Relaxed structures: TiZr3Co4

In TiZr3Co4, every Co atom was replaced by Ni, Rh or Pt. Each began in the structure of TiZr3Co4, and the atoms and the lattice relaxed within its symmetry.

TiZr3Co4 (Pmmm), relaxed in r2SCAN (VASP) (doubtful):
{"group": "Pmmm", "cell": {"a": 3.032, "b": 4.348, "c": 9.162}, "sites": [["Co", "1f", 0.5, 0.5, 0], ["Co", "1h", 0.5, 0.5, 0.5], ["Co", "2s", 0.5, 0, 0.2156], ["Ti", "1a", 0, 0, 0], ["Zr", "1c", 0, 0, 0.5], ["Zr", "2r", 0, 0.5, 0.2459]]}

TiZr3Co4 (Pmmm), relaxed in PBEsol (VASP):
{"group": "Pmmm", "cell": {"a": 3.065, "b": 4.322, "c": 8.888}, "sites": [["Co", "1f", 0.5, 0.5, 0], ["Co", "1h", 0.5, 0.5, 0.5], ["Co", "2s", 0.5, 0, 0.2215], ["Ti", "1a", 0, 0, 0], ["Zr", "1c", 0, 0, 0.5], ["Zr", "2r", 0, 0.5, 0.2446]]}

TiZr3Co4 (Pmmm), relaxed in vdW-DF3-opt2 (Quantum ESPRESSO):
{"group": "Pmmm", "cell": {"a": 3.073, "b": 4.328, "c": 8.94}, "sites": [["Co", "1f", 0.5, 0.5, 0], ["Co", "1h", 0.5, 0.5, 0.5], ["Co", "2s", 0.5, 0, 0.2199], ["Ti", "1a", 0, 0, 0], ["Zr", "1c", 0, 0, 0.5], ["Zr", "2r", 0, 0.5, 0.2446]]}

TiZr3Ni4 (Pmmm), unstable to distortion according to a learned potential, relaxed in PBEsol (VASP):
{"group": "Pmmm", "cell": {"a": 3.137, "b": 4.317, "c": 8.99}, "sites": [["Ni", "1f", 0.5, 0.5, 0], ["Ni", "1h", 0.5, 0.5, 0.5], ["Ni", "2s", 0.5, 0, 0.2152], ["Ti", "1a", 0, 0, 0], ["Zr", "1c", 0, 0, 0.5], ["Zr", "2r", 0, 0.5, 0.2466]]}

TiZr3Rh4 (Pmmm), unstable to distortion according to a learned potential, relaxed in PBEsol (VASP):
{"group": "Pmmm", "cell": {"a": 3.093, "b": 4.581, "c": 9.365}, "sites": [["Rh", "1f", 0.5, 0.5, 0], ["Rh", "1h", 0.5, 0.5, 0.5], ["Rh", "2s", 0.5, 0, 0.2219], ["Ti", "1a", 0, 0, 0], ["Zr", "1c", 0, 0, 0.5], ["Zr", "2r", 0, 0.5, 0.2492]]}

TiZr3Pt4 (Pmmm), unstable to distortion according to a learned potential, relaxed in PBEsol (VASP):
{"group": "Pmmm", "cell": {"a": 3.359, "b": 4.475, "c": 9.361}, "sites": [["Pt", "1f", 0.5, 0.5, 0], ["Pt", "1h", 0.5, 0.5, 0.5], ["Pt", "2s", 0.5, 0, 0.2145], ["Ti", "1a", 0, 0, 0], ["Zr", "1c", 0, 0, 0.5], ["Zr", "2r", 0, 0.5, 0.2519]]}

TiZr3Pt4 (Pmmm), unstable to distortion according to a learned potential, relaxed in vdW-DF3-opt2 (Quantum ESPRESSO):
{"group": "Pmmm", "cell": {"a": 3.375, "b": 4.499, "c": 9.437}, "sites": [["Pt", "1f", 0.5, 0.5, 0], ["Pt", "1h", 0.5, 0.5, 0.5], ["Pt", "2s", 0.5, 0, 0.2137], ["Ti", "1a", 0, 0, 0], ["Zr", "1c", 0, 0, 0.5], ["Zr", "2r", 0, 0.5, 0.252]]}

TiZr3Rh4 (Pmmm), held on the lattice of TiZr3Co4, relaxed in r2SCAN (VASP):
{"group": "Pmmm", "cell": {"a": 3.032, "b": 4.348, "c": 9.164}, "sites": [["Rh", "1f", 0.5, 0.5, 0], ["Rh", "1h", 0.5, 0.5, 0.5], ["Rh", "2s", 0.5, 0, 0.2234], ["Ti", "1a", 0, 0, 0], ["Zr", "1c", 0, 0, 0.5], ["Zr", "2r", 0, 0.5, 0.2514]]}

TiZr3Rh4 (Pmmm), held on the lattice of TiZr3Co4, relaxed in PBEsol (VASP):
{"group": "Pmmm", "cell": {"a": 3.065, "b": 4.322, "c": 8.888}, "sites": [["Rh", "1f", 0.5, 0.5, 0], ["Rh", "1h", 0.5, 0.5, 0.5], ["Rh", "2s", 0.5, 0, 0.228], ["Ti", "1a", 0, 0, 0], ["Zr", "1c", 0, 0, 0.5], ["Zr", "2r", 0, 0.5, 0.2494]]}
